Computed properties of Ca4MgS5 (Immm)

The starting structure is a calculated one from the Alexandria database (agm006130202).

Method
HSE06: hybrid DFT (our DFT code), gave the structure
r2SCAN: meta-GGA DFT (our DFT code), relaxed for itself
SevenNet-l3i5+D3(BJ): machine-learned potential, relaxed for itself
revTPSS: meta-GGA DFT (VASP), at the HSE06 geometry

Computing times, on virtual CPUs of a shared AMD EPYC server
Method | k-points | One run
HSE06 (our DFT code) | 4×4×4 | 44 s on 2 CPUs
r2SCAN (our DFT code) | 6×6×6 | 74 s on 1 CPU
revTPSS (VASP) | 6×6×6 | not given
MS-PBEl (VASP) | 6×6×6 | not given
HISS (our DFT code) | 4×4×4 | 70 s on 2 CPUs
SevenNet-l3i5+D3(BJ) | n/a | under 1 s on 1 CPU
One run is the wall time to compute the 10-atom cell from scratch, at fixed geometry with those k-points, plus any analysis of its bands, orbitals and charges, which differs between methods. Semilocal runs correct the energies, forces and stresses of HSE06 (our DFT code) and HISS (our DFT code) for a coarse k-mesh, and a single run's time leaves them out.

The formation energy's elemental references include the S8 molecule. The HSE06 k-mesh is coarse, which can put its gap about 0.05 eV off.

Structure
Orthorhombic, Immm (No. 71), with a = 3.950 Å, b = 5.636 Å, c = 19.790 Å
Mg 2a (0, 0, 0)
S 2d (0, 1/2, 0), 4j (1/2, 0, 0.0916), 4j (0, 1/2, 0.2008)
Ca 4i (0, 0, 0.1969), 4i (0, 0, 0.4020)

Ca has 6 S at 2.77 to 2.87 Å; Mg has 6 S at 2.68 to 2.82 Å.

Properties
Property | Method and value
Band gap (eV) | HSE06 gives 3.52, r2SCAN gives 2.92, revTPSS gives 2.56
Formation energy (eV/atom) | HSE06 gives −2.155, r2SCAN gives −2.296, SevenNet-l3i5+D3(BJ) gives −2.162
Volume per atom (Å³) | HSE06 gives 22.03, r2SCAN gives 22.03, SevenNet-l3i5+D3(BJ) gives 21.38
Bulk modulus (GPa) | SevenNet-l3i5+D3(BJ) gives 64
Harmonic-mean hole mass (m_e) | r2SCAN gives 0.54
Shear modulus (GPa) | SevenNet-l3i5+D3(BJ) gives 38
Debye temperature from elasticity (K) | SevenNet-l3i5+D3(BJ) gives 449

In HSE06 the gap is indirect.

Stability
At 0 K, HSE06 finds a vibration that is very soft or unstable, though PBEsol in our DFT code finds no imaginary vibration at the zone centre.